C4F12P2 (P-1)

The starting structure is a calculated one from the Materials Cloud three-dimensional crystals database, as copied in the data set Massive Atomic Diversity.

r2SCAN+D3(BJ): meta-GGA DFT (our DFT code), gave the structure
HSE06+D3(BJ): hybrid DFT (our DFT code), relaxed for itself

Computing times, on virtual CPUs of a shared AMD EPYC server
Method | k-points | One run
r2SCAN+D3(BJ) (our DFT code) | 5×4×3 | 60 s on 1 CPU
r2SCAN+D3(BJ) (VASP) | 5×4×3 | not given
r2SCAN+D4 (VASP) | 5×4×3 | not given
MS0 (VASP) | 5×4×3 | not given
DD-PBE0 (our DFT code) | 3×2×2 | 62 s on 1 CPU
HSE06+D3(BJ) (our DFT code) | 3×3×2 | 70 s on 1 CPU
One run is the wall time to compute the 18-atom cell from scratch, at fixed geometry with those k-points, plus any analysis of its bands, orbitals and charges, which differs between methods. One run of DD-PBE0 (our DFT code) leaves out the run for its permittivity. Semilocal runs correct the energies, forces and stresses of HSE06+D3(BJ) (our DFT code) for a coarse k-mesh, and a single run's time leaves them out.

The formation energy's elemental references include diamond-cubic C and orthorhombic P. HSE06+D3(BJ) (our DFT code): In tests on layered crystals, this functional made a layer's own lattice about 1% too small, and put the layers about 3% too close. The HSE06+D3(BJ) k-mesh is coarse, which can put its gap about 0.05 eV off.

The crystal is triclinic (P-1). Its primitive cell in POSCAR format:
C4F12P2
1.0
5.0574 0.1485 0.0924
-1.1844 6.6081 -0.1634
-1.2592 -3.1793 7.224
C F P
4 12 2
Direct
0.0537 0.1919 0.3175
0.9463 0.8081 0.6825
0.2958 0.2255 0.7915
0.7042 0.7745 0.2085
0.1038 0.7448 0.7937
0.8962 0.2552 0.2063
0.1068 0.3438 0.8379
0.8932 0.6562 0.1621
0.2084 0.0702 0.2171
0.7916 0.9298 0.7829
0.2244 0.375 0.4536
0.7756 0.625 0.5464
0.3928 0.181 0.9358
0.6072 0.819 0.0642
0.5037 0.354 0.7688
0.4963 0.646 0.2312
0.1713 0.9522 0.5729
0.8287 0.0478 0.4271

At 0 K, r2SCAN+D3(BJ) finds no imaginary vibration at the zone centre.

Method | Band gap (eV) | Formation energy (eV/atom) | Volume per atom (Å³) | Bulk modulus (GPa)
r2SCAN+D3(BJ) | 4.31 | −1.532 | 13.40 | n/a
HSE06+D3(BJ) | 5.23 | −1.490 | 14.40 | 6

In r2SCAN+D3(BJ) the gap is indirect; the valence edge is mainly P p; the conduction edge is mainly P p. In VASP, r2SCAN+D3(BJ) gives a volume per atom of 12.89 Å³. The hybrid DD-PBE0 in our DFT code disagrees on the band gap, giving 7.55 eV.